Relaxed structures: In3GaP4

One point defect at a time was put into In3GaP4: P vacancy (site 3 of 8); Ga vacancy (site 1 of 2). The perfect cell has 48 atoms. Its lattice was held, and the atoms relaxed.

In3GaP4 (P3m1), relaxed in r2SCAN (VASP):
{"group": "P3m1", "cell": {"a": 4.087, "c": 26.966}, "sites": [["Ga", "1a", 0, 0, 0.6196], ["Ga", "1b", "1/3", "2/3", 0.5042], ["In", "1a", 0, 0, 0.1264], ["In", "1a", 0, 0, 0.3828], ["In", "1a", 0, 0, 0.8699], ["In", "1b", "1/3", "2/3", 0.2546], ["In", "1b", "1/3", "2/3", 0.7416], ["In", "1b", "1/3", "2/3", 0.9982], ["P", "1a", 0, 0, 0.0318], ["P", "1a", 0, 0, 0.2882], ["P", "1a", 0, 0, 0.5312], ["P", "1a", 0, 0, 0.7753], ["P", "1b", "1/3", "2/3", 0.16], ["P", "1b", "1/3", "2/3", 0.4164], ["P", "1b", "1/3", "2/3", 0.6464], ["P", "1b", "1/3", "2/3", 0.9035]]}

In3GaP4 (P3m1), relaxed in PBEsol (VASP):
{"group": "P3m1", "cell": {"a": 4.069, "c": 26.839}, "sites": [["Ga", "1a", 0, 0, 0.6198], ["Ga", "1b", "1/3", "2/3", 0.5046], ["In", "1a", 0, 0, 0.1263], ["In", "1a", 0, 0, 0.3828], ["In", "1a", 0, 0, 0.8698], ["In", "1b", "1/3", "2/3", 0.2545], ["In", "1b", "1/3", "2/3", 0.7415], ["In", "1b", "1/3", "2/3", 0.998], ["P", "1a", 0, 0, 0.0317], ["P", "1a", 0, 0, 0.2882], ["P", "1a", 0, 0, 0.5312], ["P", "1a", 0, 0, 0.7752], ["P", "1b", "1/3", "2/3", 0.1599], ["P", "1b", "1/3", "2/3", 0.4165], ["P", "1b", "1/3", "2/3", 0.6463], ["P", "1b", "1/3", "2/3", 0.9034]]}

A neutral P vacancy (site 3 of 8) in In3GaP4 (P3m1), 48-atom cell, spin-polarized, relaxed in r2SCAN (VASP):
47
Lattice="6.1299 3.5391 0 6.1299 -3.5391 0 0 0 -26.9657" pbc="T T T"
In 8.157 -2.348 -26.908
In 6.111 1.186 -26.908
In 10.194 1.192 -26.9
P 8.11 -2.317 -24.349
P 6.061 1.212 -24.349
P 10.137 1.224 -24.334
In 8.092 0.036 -23.404
In 12.191 0.039 -23.449
In 4.014 0.051 -23.404
P 12.142 0.067 -20.895
P 3.969 0.095 -20.838
P 8.032 0.053 -20.838
In 10.097 1.248 -19.995
In 8.021 -2.312 -19.897
In 6.012 1.287 -19.897
P 10.009 1.298 -17.438
P 7.952 -2.296 -17.303
P 5.964 1.338 -17.303
Ga 3.94 0.105 -16.74
Ga 8.008 0.073 -16.74
Ga 11.944 0.182 -16.391
P 4.172 -0.081 -14.378
P 8.285 -0.034 -14.378
Ga 10.505 1.012 -13.977
Ga 6.228 0.802 -13.57
Ga 2.419 1.283 -13.57
P 10.388 1.08 -11.491
P 2.179 1.1 -11.262
P 6.266 1.1 -11.262
In 4.225 -0.151 -10.414
In 8.372 -0.046 -10.414
In 6.212 3.491 -10.389
P 4.179 -0.074 -7.847
P 8.282 -0.045 -7.847
P 6.216 3.489 -7.832
In 2.138 1.13 -6.93
In 6.22 1.121 -6.93
In 10.307 1.127 -6.884
P 2.081 1.157 -4.363
P 6.168 1.157 -4.363
P 10.256 1.156 -4.332
In 4.121 -0.015 -3.428
In 8.203 -0.024 -3.428
In 6.17 3.515 -3.424
P 4.072 0.008 -0.868
P 8.158 0.008 -0.868
P 12.245 0.008 -0.86

A neutral P vacancy (site 3 of 8) in In3GaP4 (P3m1), 48-atom cell, spin-polarized, relaxed in PBEsol (VASP):
47
Lattice="6.1032 3.5237 0 6.1032 -3.5237 0 0 0 -26.839" pbc="T T T"
In 8.12 -2.337 -26.778
In 6.083 1.182 -26.778
In 10.148 1.188 -26.772
P 8.08 -2.307 -24.23
P 6.037 1.202 -24.23
P 10.095 1.218 -24.216
In 4 0.047 -23.284
In 8.061 0.034 -23.284
In 12.14 0.037 -23.34
P 12.104 0.058 -20.798
P 8.014 0.046 -20.728
P 3.966 0.083 -20.728
In 10.075 1.229 -19.882
In 7.999 -2.312 -19.798
In 6.001 1.275 -19.798
P 10.011 1.267 -17.33
P 7.938 -2.303 -17.217
P 5.963 1.322 -17.217
Ga 3.943 0.091 -16.663
Ga 7.995 0.062 -16.663
Ga 11.948 0.148 -16.293
P 4.128 -0.09 -14.307
P 8.244 -0.008 -14.307
Ga 10.48 0.996 -13.917
Ga 6.172 0.827 -13.529
Ga 2.369 1.288 -13.529
P 10.328 1.083 -11.451
P 2.142 1.1 -11.22
P 6.221 1.117 -11.22
In 4.191 -0.138 -10.383
In 8.317 -0.038 -10.383
In 6.161 3.489 -10.326
P 4.15 -0.067 -7.825
P 8.235 -0.038 -7.825
P 6.178 3.48 -7.787
In 2.124 1.134 -6.902
In 6.182 1.116 -6.902
In 10.247 1.13 -6.855
P 2.068 1.156 -4.346
P 6.135 1.153 -4.346
P 10.204 1.155 -4.314
In 4.098 -0.011 -3.412
In 8.161 -0.021 -3.412
In 6.139 3.502 -3.412
P 4.052 0.009 -0.863
P 8.12 0.009 -0.863
P 12.189 0.009 -0.857
